Relaxed structures: ScNbSi

In ScNbSi, a fraction x of the Sc atoms was replaced by Lu. Every composition used one cell of 12 atoms with 4 of these sites, and the atoms and the lattice relaxed.

ScNbSi (P4/nmm), relaxed in PBEsol:
{"group": "P4/nmm", "origin": 2, "cell": {"a": 3.852, "c": 7.311}, "sites": [["Nb", "2a", 0.25, 0.75, 0], ["Sc", "2c", 0.25, 0.25, 0.3547], ["Si", "2c", 0.25, 0.25, 0.7396]]}

LuSc3Nb4Si4 (I4mm), relaxed in PBEsol:
{"group": "I4mm", "cell": {"a": 5.471, "c": 14.722}, "sites": [["Lu", "2a", 0, 0, 0.9291], ["Nb", "8c", 0.2498, 0.2498, 0.7496], ["Sc", "2a", 0, 0, 0.4268], ["Sc", "4b", 0, 0.5, 0.0733], ["Si", "2a", 0, 0, 0.1222], ["Si", "2a", 0, 0, 0.6198], ["Si", "4b", 0, 0.5, 0.3787]]}

LuScNb2Si2 (P4mm), relaxed in r2SCAN:
{"group": "P4mm", "cell": {"a": 3.93, "c": 7.443}, "sites": [["Lu", "1b", 0.5, 0.5, 0.3557], ["Nb", "2c", 0, 0.5, 0.9982], ["Sc", "1a", 0, 0, 0.6498], ["Si", "1a", 0, 0, 0.2534], ["Si", "1b", 0.5, 0.5, 0.7447]]}

LuScNb2Si2 (P4mm), relaxed in PBEsol:
{"group": "P4mm", "cell": {"a": 3.885, "c": 7.411}, "sites": [["Lu", "1b", 0.5, 0.5, 0.3574], ["Nb", "2c", 0, 0.5, 0.9983], ["Sc", "1a", 0, 0, 0.6479], ["Si", "1a", 0, 0, 0.254], ["Si", "1b", 0.5, 0.5, 0.7442]]}

Lu3ScNb4Si4 (I4mm), relaxed in PBEsol:
{"group": "I4mm", "cell": {"a": 5.516, "c": 14.913}, "sites": [["Lu", "2a", 0, 0, 0.5721], ["Lu", "4b", 0, 0.5, 0.4281], ["Nb", "8c", 0.2499, 0.2499, 0.7496], ["Sc", "2a", 0, 0, 0.0745], ["Si", "2a", 0, 0, 0.3751], ["Si", "2a", 0, 0, 0.8769], ["Si", "4b", 0, 0.5, 0.1235]]}

LuNbSi (P4/nmm), relaxed in r2SCAN:
{"group": "P4/nmm", "origin": 2, "cell": {"a": 3.961, "c": 7.532}, "sites": [["Lu", "2c", 0.25, 0.25, 0.647], ["Nb", "2a", 0.25, 0.75, 0], ["Si", "2c", 0.25, 0.25, 0.25]]}
